Relaxed structures: Mg3Cd3S5Se

In Mg3Cd3S5Se, every Mg atom was replaced by Be or Hg. Each began in the structure of Mg3Cd3S5Se, and the atoms and the lattice relaxed within its symmetry.

Mg3Cd3S5Se (P3m1), relaxed in r2SCAN:
{"group": "P3m1", "cell": {"a": 4.127, "c": 20.041}, "sites": [["Cd", "1b", "1/3", "2/3", 0.3325], ["Cd", "1c", "2/3", "1/3", 0.1624], ["Cd", "1c", "2/3", "1/3", 0.503], ["Mg", "1b", "1/3", "2/3", 0.6656], ["Mg", "1b", "1/3", "2/3", 0.9968], ["Mg", "1c", "2/3", "1/3", 0.8389], ["S", "1b", "1/3", "2/3", 0.1193], ["S", "1b", "1/3", "2/3", 0.4598], ["S", "1c", "2/3", "1/3", 0.2897], ["S", "1c", "2/3", "1/3", 0.6304], ["S", "1c", "2/3", "1/3", 0.9612], ["Se", "1b", "1/3", "2/3", 0.7943]]}

Mg3Cd3S5Se (P3m1), relaxed in PBEsol:
{"group": "P3m1", "cell": {"a": 4.106, "c": 19.9}, "sites": [["Cd", "1b", "1/3", "2/3", 0.3324], ["Cd", "1c", "2/3", "1/3", 0.1633], ["Cd", "1c", "2/3", "1/3", 0.502], ["Mg", "1b", "1/3", "2/3", 0.6642], ["Mg", "1b", "1/3", "2/3", 0.9977], ["Mg", "1c", "2/3", "1/3", 0.8391], ["S", "1b", "1/3", "2/3", 0.121], ["S", "1b", "1/3", "2/3", 0.4595], ["S", "1c", "2/3", "1/3", 0.2903], ["S", "1c", "2/3", "1/3", 0.629], ["S", "1c", "2/3", "1/3", 0.962], ["Se", "1b", "1/3", "2/3", 0.7937]]}

Be3Cd3S5Se (P3m1), relaxed in r2SCAN:
{"group": "P3m1", "cell": {"a": 3.79, "c": 19.406}, "sites": [["Be", "1b", "1/3", "2/3", 0.6872], ["Be", "1b", "1/3", "2/3", 0.9816], ["Be", "1c", "2/3", "1/3", 0.8408], ["Cd", "1b", "1/3", "2/3", 0.3367], ["Cd", "1c", "2/3", "1/3", 0.1482], ["Cd", "1c", "2/3", "1/3", 0.5256], ["S", "1b", "1/3", "2/3", 0.0882], ["S", "1b", "1/3", "2/3", 0.4647], ["S", "1c", "2/3", "1/3", 0.2761], ["S", "1c", "2/3", "1/3", 0.6548], ["S", "1c", "2/3", "1/3", 0.9484], ["Se", "1b", "1/3", "2/3", 0.8017]]}

Be3Cd3S5Se (P3m1), relaxed in PBEsol:
{"group": "P3m1", "cell": {"a": 3.759, "c": 19.239}, "sites": [["Be", "1b", "1/3", "2/3", 0.6865], ["Be", "1b", "1/3", "2/3", 0.981], ["Be", "1c", "2/3", "1/3", 0.8405], ["Cd", "1b", "1/3", "2/3", 0.3369], ["Cd", "1c", "2/3", "1/3", 0.1484], ["Cd", "1c", "2/3", "1/3", 0.5258], ["S", "1b", "1/3", "2/3", 0.0883], ["S", "1b", "1/3", "2/3", 0.4649], ["S", "1c", "2/3", "1/3", 0.2763], ["S", "1c", "2/3", "1/3", 0.655], ["S", "1c", "2/3", "1/3", 0.9487], ["Se", "1b", "1/3", "2/3", 0.8018]]}

Hg3Cd3S5Se (P3m1), relaxed in r2SCAN:
{"group": "P3m1", "cell": {"a": 4.208, "c": 20.569}, "sites": [["Cd", "1b", "1/3", "2/3", 0.332], ["Cd", "1c", "2/3", "1/3", 0.169], ["Cd", "1c", "2/3", "1/3", 0.4947], ["Hg", "1b", "1/3", "2/3", 0.0053], ["Hg", "1b", "1/3", "2/3", 0.6598], ["Hg", "1c", "2/3", "1/3", 0.84], ["S", "1b", "1/3", "2/3", 0.1306], ["S", "1b", "1/3", "2/3", 0.4561], ["S", "1c", "2/3", "1/3", 0.2932], ["S", "1c", "2/3", "1/3", 0.619], ["S", "1c", "2/3", "1/3", 0.9645], ["Se", "1b", "1/3", "2/3", 0.7899]]}

Hg3Cd3S5Se (P3m1), relaxed in PBEsol:
{"group": "P3m1", "cell": {"a": 4.169, "c": 20.409}, "sites": [["Cd", "1b", "1/3", "2/3", 0.3321], ["Cd", "1c", "2/3", "1/3", 0.1693], ["Cd", "1c", "2/3", "1/3", 0.4947], ["Hg", "1b", "1/3", "2/3", 0.0055], ["Hg", "1b", "1/3", "2/3", 0.6591], ["Hg", "1c", "2/3", "1/3", 0.8404], ["S", "1b", "1/3", "2/3", 0.1305], ["S", "1b", "1/3", "2/3", 0.4562], ["S", "1c", "2/3", "1/3", 0.2933], ["S", "1c", "2/3", "1/3", 0.6191], ["S", "1c", "2/3", "1/3", 0.9643], ["Se", "1b", "1/3", "2/3", 0.7895]]}
